Crystal record: AgAu5In (Cm)

This crystal was built from Ag6Al (C2/m) by replacing Al by In, then replacing 83.3% of the Ag by Au in an ordered pattern.

Method
Our DFT code relaxed the cell in r2SCAN, with our DFT code's soft PAW datasets, plane waves to 500 eV, Gaussian smearing of 0.1 eV. A copy was also relaxed with PBEsol (our DFT code) and the machine-learned potential PET-OMAD-S.

Computing times, on virtual CPUs of a shared AMD EPYC server
Method | k-points | One run
r2SCAN (our DFT code) | 10×10×6 | 3.4 min on 1 CPU
PBEsol (our DFT code) | 10×10×6 | 2 min on 1 CPU
PET-OMAD-S | n/a | under 1 s on 1 CPU
One run is the wall time to compute the 7-atom cell from scratch, at fixed geometry with those k-points, plus any analysis of its bands, orbitals and charges, which differs between methods.

The density of states is a broadened average over interpolated bands, and can be 20% or more from the value at the Fermi level itself.

Structure
data_AgAu5In
_symmetry_space_group_name_H-M 'Cm'
_symmetry_Int_Tables_number 8
_cell_length_a 9.406
_cell_length_b 4.087
_cell_length_c 6.6
_cell_angle_alpha 90
_cell_angle_beta 97.24
_cell_angle_gamma 90
loop_
_atom_site_label
_atom_site_fract_x
_atom_site_fract_y
_atom_site_fract_z
In1 0.0025 0 0.0005
Ag1 0.8519 0 0.571
Au1 0.1442 0 0.4281
Au2 0.7188 0 0.1445
Au3 0.2847 0 0.856
Au4 0.5661 0 0.7093
Au5 0.4319 0 0.2906

Properties
Property | Method and value
Formation energy (eV/atom) | r2SCAN gives −0.106, PBEsol gives −0.098, PET-OMAD-S gives −0.092
Volume per atom (Å³) | r2SCAN gives 17.98, PBEsol gives 17.46, PET-OMAD-S gives 17.41
Bulk modulus (GPa) | PBEsol gives 147, PET-OMAD-S gives 135
Density of states within 0.4 eV of E_F (states/eV per atom) | r2SCAN gives 0.27, PBEsol gives 0.29

It has no band gap in r2SCAN. VdW-DF2 in the program VASP disagrees on the volume per atom, giving 21.27 Å³.

Stability
At 0 K, r2SCAN finds no imaginary vibration at the zone centre. Its r2SCAN energy of mixing from Ag6In and Au6In in the C2/m structure is −35 meV/atom.